Relaxed structures from a DFT study of Si on O's site in LiNbO3 (R3c)

They can include metastable forms and reference structures, such as a clean host or a free molecule. Learned potentials proposed many of the starting structures, and made any amorphous part.

A periodic cell (Li16Nb16O47Si, charge +1, net moment 1 μB), relaxed in DD-RSH-CAM:
80
Lattice="-5.1376 -8.8986 0 -10.2753 0 0 -5.1376 -2.9662 -9.2559" pbc="T T T"
Li -10.305 -2.987 -9.208
Nb -12.81 -10.569 -8.588
Nb -15.395 -6.077 -8.591
Nb -10.261 -5.925 -8.559
Nb -17.937 -10.292 -8.523
Li -10.203 -8.733 -8.404
O -14.654 -4.444 -7.837
O -14.331 -7.292 -7.694
O -9.194 -7.191 -7.683
O -6.664 -2.955 -7.699
O -14.54 -10.671 -7.576
O -17.32 -8.835 -7.623
O -11.886 -6.281 -7.64
O -6.674 -6.116 -7.613
O -9.739 -4.419 -7.618
O -11.939 -2.742 -7.607
O -9.412 -10.279 -7.448
O -11.792 -9.159 -7.204
Li -12.696 -4.506 -7.054
Li -15.315 -8.902 -6.916
Li -7.815 -4.514 -6.944
Si -10.623 -9.908 -6.286
Nb -5.091 -3.464 -6.321
Nb -7.716 -7.385 -6.177
Nb -10.265 -2.89 -6.237
Nb -12.795 -7.365 -6.133
O -16.061 -10.314 -5.291
O -13.854 -8.698 -5.332
O -16.338 -7.605 -5.31
O -13.538 -5.877 -5.335
O -8.365 -5.868 -5.343
O -11.364 -4.226 -5.334
O -13.866 -3.174 -5.303
O -8.695 -3.202 -5.281
O -8.61 -8.625 -5.186
O -6.196 -4.429 -5.249
O -11.283 -7.441 -5.131
Li -2.624 -1.512 -4.652
Li -15.415 -6.021 -4.617
Li -10.275 -5.84 -4.612
Li -7.946 -1.468 -4.464
Nb -15.459 -8.894 -3.934
Nb -12.811 -4.444 -3.916
Nb -7.743 -4.43 -3.875
Nb -10.266 -8.845 -3.847
O -4.164 -1.312 -3.053
O -11.92 -9.171 -3.047
O -6.765 -9.111 -2.99
O -14.806 -7.363 -3.019
O -9.631 -7.274 -2.953
O -11.876 -5.709 -2.964
O -9.359 -4.658 -2.972
O -4.215 -4.681 -3.005
O -12.258 -2.912 -3.028
O -7.098 -2.927 -3.03
O -9.276 -1.259 -3.025
O -6.769 -5.755 -2.946
Li -7.701 -7.44 -2.352
Li -5.121 -2.947 -2.366
Li -12.846 -7.409 -2.335
Li -10.277 -2.942 -2.322
Nb -5.155 -5.946 -1.713
Nb -10.212 -5.96 -1.579
Nb -2.573 -1.512 -1.618
Nb -7.729 -1.445 -1.572
O -8.717 -2.794 -0.775
O -8.365 -8.9 -0.727
O -13.487 -8.847 -0.68
O -11.338 -7.196 -0.652
O -6.101 -7.191 -0.66
O -10.896 -4.408 -0.696
O -3.63 -2.786 -0.716
O -11.251 -1.754 -0.747
O -6.117 -1.711 -0.671
O -13.872 -6.152 -0.612
O -8.671 -6.149 -0.589
O -5.75 -4.491 -0.609
Li -10.289 -0.123 -0.153
Li -7.692 -4.363 -0.106
Li -2.602 -4.414 -0.055

A periodic cell (Li16Nb16O47Si), relaxed in DD-RSH-CAM:
80
Lattice="-5.1376 -8.8986 0 -10.2753 0 0 -5.1376 -2.9662 -9.2559" pbc="T T T"
Li -20.467 -11.799 -9.245
Li -17.928 -7.42 -9.206
Nb -12.957 -10.531 -8.689
Nb -17.873 -10.377 -8.592
Nb -10.28 -5.936 -8.479
Nb -15.436 -5.843 -8.522
Li -10.088 -8.959 -8.228
O -9.233 -10.715 -7.82
O -14.496 -10.635 -7.67
O -14.386 -7.258 -7.658
O -11.786 -2.802 -7.666
O -6.738 -2.746 -7.723
O -17.355 -8.865 -7.61
O -9.261 -7.266 -7.643
O -11.886 -6.197 -7.575
O -6.735 -6.152 -7.643
O -14.793 -4.435 -7.578
O -9.643 -4.443 -7.615
O -12.16 -9.014 -7.494
Li -15.453 -8.916 -6.941
Li -7.65 -4.458 -6.864
Li -12.887 -4.296 -6.88
Nb -13.046 -7.328 -6.278
Nb -5.165 -2.747 -6.265
Nb -7.735 -7.451 -6.174
Nb -10.297 -2.962 -6.201
Si -11.326 -9.567 -6.101
O -13.911 -8.697 -5.356
O -11.332 -7.988 -5.427
O -16.042 -10.341 -5.321
O -16.339 -7.617 -5.31
O -13.499 -5.89 -5.28
O -8.324 -5.884 -5.344
O -11.305 -4.266 -5.34
O -6.243 -4.182 -5.269
O -8.716 -3.197 -5.281
O -13.714 -3.16 -5.22
O -8.593 -8.656 -5.143
Li -17.993 -10.384 -4.671
Li -5.213 -5.838 -4.698
Li -10.199 -5.811 -4.493
Li -7.933 -1.606 -4.436
Nb -7.625 -4.442 -3.961
Nb -15.439 -8.873 -3.894
Nb -12.885 -4.343 -3.938
Nb -10.218 -8.978 -3.761
O -9.667 -7.317 -3.083
O -6.757 -9.111 -2.988
O -14.769 -7.379 -2.995
O -6.684 -5.763 -3.008
O -11.827 -5.696 -3.041
O -9.328 -4.674 -3.021
O -4.198 -4.643 -2.992
O -7.116 -2.933 -2.978
O -9.265 -1.276 -3.021
O -11.874 -9.156 -2.94
O -12.157 -2.899 -2.94
O -4.125 -1.414 -2.95
Li -12.761 -7.411 -2.364
Li -7.745 -7.38 -2.439
Li -10.194 -2.997 -2.348
Li -5.18 -2.988 -2.297
Nb -5.124 -5.933 -1.658
Nb -10.277 -5.848 -1.662
Nb -2.526 -1.581 -1.591
Nb -7.7 -1.493 -1.569
O -8.366 -8.878 -0.76
O -11.288 -7.208 -0.752
O -13.423 -8.863 -0.744
O -6.112 -7.174 -0.659
O -8.654 -6.137 -0.712
O -10.89 -4.39 -0.709
O -8.727 -2.778 -0.693
O -6.079 -1.772 -0.659
O -13.832 -6.126 -0.643
O -5.734 -4.463 -0.637
O -3.532 -2.78 -0.645
O -11.198 -1.664 -0.642
Li -7.74 -4.431 -0.185
Li -5.199 -0.041 -0.005

A periodic cell (Li16Nb16O47Si, charge -1, net moment 1 μB), relaxed in DD-RSH-CAM:
80
Lattice="-5.1376 -8.8986 0 -10.2753 0 0 -5.1376 -2.9662 -9.2559" pbc="T T T"
Li -10.297 -2.987 -9.197
Nb -12.848 -10.571 -8.63
Nb -15.383 -6.074 -8.638
Nb -17.935 -10.39 -8.519
Nb -10.248 -5.927 -8.544
Li -10.152 -8.896 -8.075
O -9.308 -10.651 -7.751
O -14.722 -4.451 -7.813
O -6.69 -2.955 -7.805
O -14.32 -7.29 -7.699
O -9.215 -7.24 -7.683
O -6.691 -6.159 -7.676
O -14.54 -10.648 -7.589
O -17.356 -8.875 -7.601
O -11.876 -6.268 -7.642
O -9.668 -4.448 -7.618
O -11.835 -2.822 -7.648
O -11.911 -9.15 -7.215
Li -12.671 -4.489 -6.952
Li -15.331 -8.903 -6.904
Li -7.707 -4.522 -6.946
Nb -5.017 -3.271 -6.368
Nb -7.709 -7.417 -6.206
Nb -12.848 -7.343 -6.155
Nb -10.259 -2.891 -6.228
Si -11.26 -9.984 -5.917
O -8.31 -5.833 -5.379
O -16.059 -10.326 -5.293
O -13.903 -8.651 -5.333
O -16.329 -7.61 -5.319
O -13.532 -5.83 -5.348
O -6.135 -4.315 -5.326
O -11.321 -4.247 -5.349
O -13.766 -3.155 -5.329
O -8.681 -3.185 -5.292
O -8.608 -8.575 -5.171
O -11.304 -7.453 -5.175
Li -7.804 -10.373 -4.612
Li -10.244 -5.892 -4.596
Li -5.14 -5.927 -4.579
Li -7.99 -1.584 -4.357
Nb -15.466 -8.862 -3.913
Nb -10.32 -8.924 -3.928
Nb -12.809 -4.424 -3.918
Nb -7.712 -4.438 -3.915
O -7.099 -2.901 -3.054
O -4.172 -1.369 -3.098
O -6.798 -9.08 -3.006
O -14.8 -7.358 -3.009
O -9.668 -7.225 -3.001
O -11.864 -5.694 -2.985
O -6.706 -5.737 -3.014
O -4.196 -4.662 -3.032
O -9.312 -4.636 -3.005
O -12.231 -2.896 -3.035
O -9.308 -1.251 -3.017
O -11.94 -9.081 -2.805
Li -7.739 -7.412 -2.415
Li -5.125 -2.987 -2.366
Li -12.818 -7.406 -2.269
Li -10.243 -2.953 -2.271
Nb -10.205 -6.012 -1.622
Nb -5.121 -5.933 -1.642
Nb -2.591 -1.513 -1.635
Nb -7.675 -1.398 -1.593
O -8.421 -8.91 -0.76
O -8.745 -2.787 -0.77
O -11.274 -1.737 -0.764
O -13.487 -8.85 -0.674
O -11.294 -7.211 -0.69
O -6.094 -7.181 -0.673
O -13.818 -6.131 -0.652
O -5.762 -4.464 -0.654
O -10.889 -4.399 -0.733
O -3.615 -2.805 -0.726
O -8.634 -6.145 -0.641
O -6.104 -1.752 -0.634
Li -7.707 -4.335 -0.154
Li -12.821 -4.439 -0.013
Li -10.24 -0.05 -0.012

A periodic cell (Li16Nb16O47Si, charge -2), relaxed in DD-RSH-CAM:
80
Lattice="-5.1376 -8.8986 0 -10.2753 0 0 -5.1376 -2.9662 -9.2559" pbc="T T T"
Nb -12.931 -10.568 -8.719
Nb -17.891 -10.386 -8.553
Nb -15.385 -6.006 -8.597
Nb -10.257 -5.939 -8.542
O -6.722 -2.865 -7.802
O -9.242 -10.691 -7.732
O -14.465 -10.65 -7.656
O -14.325 -7.243 -7.662
O -9.203 -7.227 -7.693
O -6.73 -6.179 -7.652
O -14.743 -4.466 -7.718
O -11.791 -2.817 -7.67
O -17.328 -8.884 -7.62
O -11.865 -6.282 -7.634
O -9.652 -4.454 -7.639
O -12.089 -9.135 -7.373
Li -9.859 -8.938 -7.337
Li -15.307 -8.87 -6.945
Li -12.859 -4.493 -6.932
Li -7.679 -4.484 -6.944
Nb -5.124 -3.05 -6.322
Nb -7.672 -7.371 -6.217
Nb -10.297 -2.955 -6.199
Nb -12.753 -7.42 -6.108
Si -11.53 -9.984 -5.996
O -8.315 -5.855 -5.361
O -16.047 -10.352 -5.327
O -13.965 -8.675 -5.314
O -8.677 -8.623 -5.33
O -16.359 -7.593 -5.283
O -13.497 -5.931 -5.286
O -11.268 -4.273 -5.339
O -6.176 -4.294 -5.329
O -13.689 -3.245 -5.289
O -8.693 -3.198 -5.3
O -11.18 -7.234 -5.17
Li -5.134 -5.909 -4.641
Li -10.182 -5.805 -4.557
Li -2.706 -1.491 -4.648
Li -8.023 -1.596 -4.333
Nb -10.442 -8.939 -4.173
Nb -15.424 -8.856 -3.894
Nb -12.883 -4.417 -3.946
Nb -7.656 -4.443 -3.918
O -6.766 -9.091 -3.017
O -14.786 -7.369 -2.987
O -9.637 -7.286 -2.968
O -6.697 -5.752 -3.006
O -11.849 -5.684 -2.962
O -9.3 -4.655 -3.044
O -4.209 -4.668 -3.005
O -12.181 -2.931 -3.013
O -7.1 -2.921 -3.014
O -9.305 -1.283 -2.995
O -4.075 -1.285 -3.046
O -11.93 -9.118 -2.92
Li -7.761 -7.436 -2.468
Li -5.121 -2.884 -2.447
Li -12.792 -7.397 -2.305
Li -10.277 -2.988 -2.244
Nb -10.22 -6.021 -1.706
Nb -2.635 -1.56 -1.727
Nb -5.132 -5.927 -1.577
Nb -7.679 -1.421 -1.593
O -8.406 -8.883 -0.744
O -13.468 -8.847 -0.707
O -11.286 -7.239 -0.711
O -6.132 -7.231 -0.704
O -13.796 -6.134 -0.668
O -8.617 -6.15 -0.661
O -5.788 -4.453 -0.671
O -10.813 -4.406 -0.711
O -8.701 -2.759 -0.735
O -3.627 -2.805 -0.737
O -11.287 -1.736 -0.741
O -6.092 -1.732 -0.652
Li -12.778 -4.424 -0.043
Li -7.753 -4.37 -0.042
Li -10.272 -0.084 -0.016
Li -5.187 -0.046 -0.03

A periodic cell (Li16Nb16O47Si, charge +1, net moment 1 μB), relaxed in DD-RSH-CAM:
80
Lattice="-5.1376 -8.8986 0 -10.2753 0 0 -5.1376 -2.9662 -9.2559" pbc="T T T"
Li -12.897 -7.359 -9.222
Nb -17.845 -10.351 -8.617
Nb -15.419 -5.878 -8.58
Nb -12.913 -10.322 -8.544
Nb -10.29 -5.941 -8.515
Li -10.334 -8.862 -8.066
O -14.397 -4.321 -7.904
O -17.323 -8.893 -7.672
O -11.809 -2.748 -7.66
O -14.464 -10.605 -7.603
O -12.25 -8.871 -7.606
O -9.332 -7.261 -7.627
O -14.447 -7.149 -7.609
O -11.922 -6.173 -7.635
O -6.889 -6.246 -7.591
O -9.717 -4.415 -7.619
O -6.745 -2.877 -7.646
O -9.312 -10.435 -7.503
Li -12.707 -4.434 -7.009
Li -15.376 -8.833 -6.902
Li -7.952 -4.564 -6.903
Nb -5.338 -3.59 -6.647
Nb -7.658 -7.342 -6.292
Nb -12.863 -7.333 -6.193
Nb -10.298 -2.948 -6.191
Si -9.464 -10.316 -5.839
O -8.558 -9.009 -5.384
O -13.54 -5.755 -5.359
O -13.924 -2.907 -5.424
O -15.989 -10.329 -5.29
O -13.877 -8.645 -5.323
O -16.392 -7.648 -5.302
O -8.434 -5.987 -5.289
O -6.216 -4.52 -5.295
O -11.369 -4.203 -5.337
O -8.671 -3.248 -5.336
O -11.322 -7.505 -5.225
Li -15.418 -6.005 -4.594
Li -10.3 -5.899 -4.611
Li -7.916 -1.505 -4.52
Li -12.567 -1.468 -4.347
Nb -15.409 -8.864 -3.887
Nb -10.381 -8.818 -3.89
Nb -7.713 -4.493 -3.885
Nb -12.887 -4.441 -3.891
O -11.974 -9.258 -3.107
O -6.721 -9.115 -2.97
O -14.795 -7.337 -3.002
O -9.621 -7.259 -2.975
O -11.914 -5.694 -2.997
O -9.379 -4.645 -3.014
O -4.252 -4.63 -3.005
O -7.108 -2.976 -3.038
O -12.271 -2.905 -3.036
O -9.286 -1.282 -3.015
O -6.764 -5.78 -2.928
O -4.097 -1.232 -2.827
Li -5.148 -2.881 -2.381
Li -12.862 -7.462 -2.347
Li -7.763 -7.459 -2.339
Li -10.319 -2.928 -2.283
Nb -10.229 -5.892 -1.645
Nb -5.158 -5.905 -1.61
Nb -7.718 -1.5 -1.579
Nb -2.683 -1.486 -1.571
O -13.453 -8.833 -0.768
O -8.707 -2.807 -0.757
O -11.316 -7.221 -0.738
O -10.888 -4.43 -0.695
O -11.226 -1.731 -0.694
O -6.097 -1.733 -0.699
O -8.303 -8.835 -0.641
O -6.102 -7.189 -0.601
O -8.664 -6.152 -0.624
O -13.856 -6.137 -0.627
O -5.781 -4.459 -0.615
O -3.59 -2.802 -0.63
Li -15.419 -8.924 -0.407
Li -12.822 -4.429 -0.013
Li -5.118 -0.041 -0.023

A periodic cell (Li16Nb16O47Si, charge +4), relaxed in r2SCAN:
80
Lattice="-5.1376 -8.8986 0 -10.2753 0 0 -5.1376 -2.9662 -9.2559" pbc="T T T"
Nb -17.878 -10.319 -8.636
Nb -12.945 -10.293 -8.627
Nb -15.403 -5.956 -8.552
Nb -10.297 -5.884 -8.46
O -14.58 -10.539 -7.686
O -9.396 -10.378 -7.664
O -12.176 -8.873 -7.672
O -17.291 -8.784 -7.689
O -14.398 -7.318 -7.664
O -9.241 -7.226 -7.637
O -11.943 -6.13 -7.584
O -6.753 -6.073 -7.632
O -14.619 -4.471 -7.579
O -9.63 -4.337 -7.62
O -11.924 -2.784 -7.645
O -6.846 -2.845 -7.626
Li -10.295 -8.706 -7.087
Li -7.779 -4.48 -6.983
Li -15.431 -8.876 -6.922
Li -12.778 -4.463 -6.928
Nb -5.151 -2.882 -6.749
Nb -7.686 -7.461 -6.251
Nb -12.925 -7.444 -6.235
Nb -10.26 -2.874 -6.242
O -16.14 -10.284 -5.352
O -11.165 -7.773 -5.393
O -8.345 -5.83 -5.385
O -11.346 -4.266 -5.367
O -13.878 -8.812 -5.345
O -8.697 -8.78 -5.332
O -16.303 -7.586 -5.344
O -13.504 -5.943 -5.265
O -8.645 -3.106 -5.304
O -6.006 -4.202 -5.225
O -13.917 -3.167 -5.227
Li -10.29 -5.913 -4.755
Li -18.011 -10.394 -4.695
Li -15.409 -5.942 -4.696
Li -7.848 -1.473 -4.544
Si -5.137 -3.031 -4.159
Nb -7.729 -4.523 -4.001
Nb -12.757 -4.414 -3.973
Nb -15.442 -8.877 -3.92
Nb -10.275 -8.801 -3.947
O -4.396 -1.66 -3.28
O -4.404 -4.309 -3.156
O -6.682 -2.908 -3.232
O -11.947 -9.113 -3.105
O -6.858 -9.112 -3.04
O -14.787 -7.321 -3.031
O -9.58 -7.349 -3.032
O -11.863 -5.808 -3.03
O -6.747 -5.79 -3.016
O -9.383 -4.606 -3.039
O -12.16 -2.905 -2.998
O -9.26 -1.336 -3.033
Li -12.893 -7.398 -2.385
Li -7.701 -7.44 -2.32
Li -10.216 -2.926 -2.342
Li -5.133 -2.939 -1.828
Nb -10.306 -5.843 -1.651
Nb -5.185 -5.885 -1.6
Nb -2.512 -1.502 -1.567
Nb -7.683 -1.441 -1.612
O -8.407 -8.835 -0.79
O -13.757 -6.071 -0.787
O -8.676 -2.828 -0.779
Li -15.395 -8.835 -0.67
O -13.502 -8.826 -0.738
O -11.266 -7.267 -0.735
O -6.147 -7.242 -0.719
O -8.628 -6.087 -0.732
O -5.817 -4.358 -0.67
O -10.969 -4.349 -0.718
O -3.574 -2.799 -0.687
O -11.158 -1.611 -0.668
O -6.034 -1.65 -0.686
Li -7.693 -4.401 -0.007
Li -2.623 -4.409 -0.004
Li -5.119 -0.011 -0.027

A periodic cell (Li16Nb16O47Si, charge +5, net moment 1 μB), relaxed in HSE06:
80
Lattice="-5.1376 -8.8986 0 -10.2753 0 0 -5.1376 -2.9662 -9.2559" pbc="T T T"
Li -12.817 -7.433 -9.165
Nb -17.869 -10.333 -8.628
Nb -12.958 -10.32 -8.564
Nb -15.456 -6.03 -8.603
Nb -10.283 -5.89 -8.392
O -9.398 -10.507 -7.711
O -17.365 -8.841 -7.659
O -14.532 -10.581 -7.62
O -12.28 -8.882 -7.616
O -14.426 -7.21 -7.6
O -6.757 -6.045 -7.634
O -14.698 -4.402 -7.644
O -6.804 -2.793 -7.56
O -11.913 -2.749 -7.618
O -9.272 -7.197 -7.539
O -11.915 -6.166 -7.527
O -9.69 -4.36 -7.545
Li -10.326 -8.802 -7.427
Li -12.766 -4.483 -7.002
Li -7.828 -4.39 -6.959
Li -15.414 -8.9 -6.893
Nb -5.104 -2.949 -6.721
Nb -7.552 -7.337 -6.335
Nb -12.936 -7.362 -6.17
Nb -10.331 -2.89 -6.199
O -16.042 -10.28 -5.295
O -13.863 -8.714 -5.315
O -16.307 -7.612 -5.315
O -13.534 -5.868 -5.258
O -8.284 -5.794 -5.268
O -11.462 -4.168 -5.306
O -8.731 -3.152 -5.279
Li -12.867 -10.399 -5.222
O -8.578 -8.755 -5.246
O -11.259 -7.712 -5.226
O -3.801 -3.011 -5.152
O -10.949 -10.443 -5.115
O -6.052 -4.027 -5.117
Li -10.346 -5.851 -4.712
Li -12.73 -1.519 -4.651
Li -5.191 -5.893 -4.632
Nb -10.031 -8.808 -4.209
Nb -7.786 -4.513 -3.989
Si -5.244 -2.851 -4.04
Nb -15.396 -8.849 -3.871
Nb -12.858 -4.386 -3.901
O -4.427 -4.213 -3.112
O -4.45 -1.53 -3.087
O -6.761 -9.131 -2.991
O -9.731 -7.422 -2.977
O -14.833 -7.28 -3.001
O -11.951 -5.681 -2.956
O -6.747 -5.694 -2.966
O -9.392 -4.621 -2.985
O -12.251 -2.869 -2.999
O -6.739 -2.814 -3.043
O -9.151 -1.227 -2.987
Li -10.31 -2.907 -2.456
Li -7.712 -7.447 -2.327
Li -13.045 -7.188 -2.2
Nb -10.268 -5.902 -1.653
Li -5.128 -2.929 -1.734
Nb -5.26 -5.877 -1.56
Nb -7.72 -1.621 -1.548
Nb -2.542 -1.49 -1.527
O -13.362 -8.866 -0.837
O -8.355 -8.844 -0.731
O -11.293 -7.19 -0.7
O -6.171 -7.2 -0.671
O -13.842 -6.112 -0.749
O -8.679 -6.139 -0.685
O -10.923 -4.39 -0.668
O -8.678 -2.867 -0.68
O -11.181 -1.665 -0.693
Li -15.339 -8.844 -0.614
O -5.776 -4.383 -0.572
O -3.57 -2.747 -0.607
O -6.089 -1.687 -0.613
Li -2.656 -4.461 -0.106
Li -5.141 -0.032 -0.053

A periodic cell (Li16Nb16O47Si, charge +4), relaxed in r2SCAN:
80
Lattice="-5.1376 -8.8986 0 -10.2753 0 0 -5.1376 -2.9662 -9.2559" pbc="T T T"
Nb -17.881 -10.32 -8.638
Nb -12.944 -10.295 -8.628
Nb -15.401 -5.96 -8.558
Nb -10.294 -5.884 -8.46
O -14.581 -10.536 -7.688
O -9.4 -10.386 -7.666
O -12.177 -8.874 -7.67
O -17.287 -8.788 -7.687
O -14.397 -7.319 -7.665
O -9.238 -7.229 -7.643
O -11.943 -6.129 -7.586
O -6.748 -6.078 -7.633
O -14.623 -4.474 -7.579
O -9.63 -4.331 -7.624
O -11.928 -2.781 -7.639
O -6.842 -2.846 -7.634
Li -10.298 -8.708 -7.09
Li -7.781 -4.482 -6.984
Li -15.428 -8.875 -6.91
Li -12.779 -4.463 -6.923
Nb -5.154 -2.889 -6.755
Nb -7.686 -7.457 -6.25
Nb -12.919 -7.447 -6.233
Nb -10.265 -2.873 -6.241
O -16.139 -10.283 -5.353
O -11.162 -7.774 -5.39
O -8.342 -5.826 -5.382
O -11.35 -4.269 -5.359
O -13.877 -8.812 -5.347
O -8.698 -8.782 -5.338
O -16.304 -7.587 -5.344
O -13.5 -5.941 -5.269
O -8.643 -3.102 -5.311
O -6.009 -4.199 -5.228
O -13.924 -3.162 -5.229
Li -7.737 -10.389 -4.694
Li -15.403 -5.939 -4.711
Li -10.288 -5.905 -4.739
Li -7.857 -1.472 -4.539
Si -5.132 -3.033 -4.175
Nb -7.735 -4.517 -3.995
Nb -12.762 -4.419 -3.969
Nb -15.443 -8.875 -3.914
Nb -10.269 -8.805 -3.945
O -4.387 -1.666 -3.276
O -4.413 -4.31 -3.159
O -6.679 -2.906 -3.233
O -11.942 -9.114 -3.105
O -6.859 -9.109 -3.044
O -9.579 -7.353 -3.032
O -14.784 -7.319 -3.035
O -11.864 -5.81 -3.036
O -6.748 -5.784 -3.018
O -9.391 -4.614 -3.047
O -12.164 -2.908 -3.003
O -9.258 -1.34 -3.043
Li -12.892 -7.388 -2.382
Li -7.707 -7.438 -2.316
Li -10.208 -2.933 -2.339
Li -5.129 -2.931 -1.826
Nb -5.183 -5.88 -1.611
Nb -10.303 -5.85 -1.645
Nb -2.515 -1.503 -1.577
Nb -7.682 -1.442 -1.619
O -8.405 -8.832 -0.793
O -13.757 -6.074 -0.789
O -8.68 -2.832 -0.789
O -13.506 -8.832 -0.733
O -11.267 -7.272 -0.738
O -6.148 -7.238 -0.721
O -8.625 -6.084 -0.735
O -10.974 -4.355 -0.724
O -5.811 -4.356 -0.669
O -3.573 -2.792 -0.684
O -6.04 -1.65 -0.68
O -11.161 -1.608 -0.667
Li -15.397 -8.827 -0.591
Li -7.687 -4.395 -0.009
Li -2.625 -4.404 -0.001
Li -5.115 -0.013 -0.027

A periodic cell (Li16Nb16O47Si), relaxed in r2SCAN:
80
Lattice="-5.1376 -8.8986 0 -10.2753 0 0 -5.1376 -2.9662 -9.2559" pbc="T T T"
Li -10.219 -11.798 -9.205
Li -17.937 -7.415 -9.172
Li -10.339 -3.004 -9.242
Nb -12.966 -10.521 -8.693
Nb -17.872 -10.375 -8.584
Nb -15.437 -5.857 -8.527
Nb -10.265 -5.916 -8.497
Li -10.121 -8.945 -8.245
O -9.294 -10.632 -7.79
O -14.564 -10.577 -7.68
O -14.423 -7.341 -7.678
O -11.815 -2.88 -7.674
O -6.741 -2.78 -7.682
O -17.278 -8.827 -7.622
O -9.286 -7.327 -7.628
O -11.933 -6.145 -7.58
O -6.801 -6.088 -7.644
O -14.733 -4.401 -7.577
O -9.557 -4.402 -7.629
O -12.093 -9.013 -7.496
Li -15.435 -8.92 -6.901
Li -7.65 -4.434 -6.852
Li -12.871 -4.334 -6.874
Nb -13.045 -7.307 -6.282
Nb -7.742 -7.449 -6.193
Nb -10.292 -2.962 -6.207
Nb -5.131 -2.8 -6.249
Si -11.315 -9.551 -6.057
O -13.846 -8.801 -5.361
O -11.279 -7.945 -5.428
O -8.399 -5.858 -5.356
O -11.277 -4.354 -5.354
O -16.103 -10.316 -5.328
O -16.276 -7.573 -5.326
O -13.592 -5.853 -5.287
O -6.204 -4.219 -5.293
O -13.658 -3.105 -5.275
O -8.65 -3.128 -5.298
O -8.576 -8.727 -5.14
Li -5.212 -5.844 -4.672
Li -17.964 -10.38 -4.631
Li -10.227 -5.86 -4.509
Li -7.908 -1.578 -4.396
Nb -7.653 -4.454 -3.956
Nb -15.437 -8.864 -3.913
Nb -12.87 -4.357 -3.941
Nb -10.206 -8.998 -3.762
O -9.608 -7.291 -3.086
O -11.857 -5.78 -3.06
O -6.804 -9.067 -2.987
O -14.682 -7.357 -3.016
O -6.706 -5.84 -3.03
O -9.391 -4.611 -3.05
O -4.25 -4.59 -3.011
O -12.069 -2.888 -2.97
O -7.055 -2.915 -2.99
O -4.141 -1.534 -2.992
O -9.293 -1.336 -3.009
O -11.935 -9.111 -2.942
Li -7.751 -7.395 -2.407
Li -12.772 -7.416 -2.332
Li -10.195 -2.98 -2.306
Li -5.196 -3.006 -2.244
Nb -10.273 -5.86 -1.663
Nb -5.121 -5.936 -1.679
Nb -2.529 -1.579 -1.608
Nb -7.716 -1.472 -1.571
O -8.451 -8.878 -0.784
O -11.266 -7.277 -0.76
O -13.519 -8.829 -0.735
O -6.103 -7.242 -0.667
O -8.596 -6.084 -0.724
O -10.968 -4.365 -0.716
O -8.721 -2.845 -0.697
O -6.034 -1.716 -0.664
O -13.788 -6.074 -0.643
O -5.796 -4.446 -0.642
O -3.526 -2.861 -0.649
O -11.164 -1.609 -0.648
Li -7.734 -4.432 -0.121

A periodic cell (Li16Nb16O47Si, charge +5, net moment 1 μB), relaxed in DD-RSH-CAM:
80
Lattice="-5.1376 -8.8986 0 -10.2753 0 0 -5.1376 -2.9662 -9.2559" pbc="T T T"
Li -12.81 -7.433 -9.159
Nb -17.867 -10.335 -8.626
Nb -15.461 -6.042 -8.591
Nb -12.954 -10.33 -8.549
Nb -10.272 -5.892 -8.391
O -9.385 -10.53 -7.707
O -17.365 -8.859 -7.677
O -14.518 -10.597 -7.613
O -12.296 -8.878 -7.639
O -14.414 -7.194 -7.59
O -9.255 -7.191 -7.554
O -6.74 -6.036 -7.638
O -14.72 -4.405 -7.631
O -11.891 -2.735 -7.632
Li -10.323 -8.8 -7.495
O -11.893 -6.179 -7.524
O -9.702 -4.37 -7.533
O -6.793 -2.778 -7.55
Li -12.745 -4.488 -7.032
Li -7.837 -4.39 -6.968
Li -15.399 -8.905 -6.871
Nb -5.097 -2.953 -6.716
Nb -7.548 -7.354 -6.333
Nb -12.927 -7.36 -6.166
Nb -10.329 -2.887 -6.192
O -16.023 -10.279 -5.295
O -13.864 -8.698 -5.319
O -16.313 -7.625 -5.304
O -13.509 -5.874 -5.251
O -8.265 -5.778 -5.259
O -11.485 -4.135 -5.312
O -8.746 -3.161 -5.269
O -8.586 -8.767 -5.236
O -11.262 -7.727 -5.236
O -3.826 -2.999 -5.164
Li -12.883 -10.405 -5.146
O -10.958 -10.442 -5.11
O -6.063 -4.005 -5.104
Li -10.356 -5.839 -4.701
Li -12.719 -1.504 -4.659
Li -5.181 -5.904 -4.636
Nb -10.031 -8.809 -4.219
Nb -7.783 -4.527 -3.996
Si -5.257 -2.839 -4.042
Nb -15.391 -8.845 -3.87
Nb -12.878 -4.359 -3.907
O -4.429 -4.194 -3.124
O -4.481 -1.523 -3.103
O -6.735 -9.138 -2.978
O -9.765 -7.424 -2.982
O -14.845 -7.283 -2.997
O -6.742 -5.68 -2.963
O -11.958 -5.631 -2.955
O -9.379 -4.64 -2.982
O -12.268 -2.855 -3.008
O -6.734 -2.805 -3.043
O -9.14 -1.208 -2.987
Li -10.312 -2.92 -2.473
Li -7.712 -7.465 -2.316
Li -13.055 -7.151 -2.196
Li -5.124 -2.928 -1.733
Nb -10.266 -5.902 -1.646
Nb -5.271 -5.881 -1.562
Nb -7.724 -1.626 -1.541
Nb -2.528 -1.499 -1.529
O -13.354 -8.882 -0.823
O -13.86 -6.131 -0.751
O -8.33 -8.851 -0.728
O -11.324 -7.179 -0.732
O -6.179 -7.188 -0.668
O -8.7 -6.174 -0.684
O -10.898 -4.395 -0.657
O -8.683 -2.854 -0.67
O -11.183 -1.679 -0.691
Li -15.338 -8.847 -0.63
O -5.757 -4.393 -0.569
O -3.571 -2.731 -0.612
O -6.096 -1.712 -0.605
Li -2.672 -4.467 -0.124
Li -5.142 -0.053 -0.068
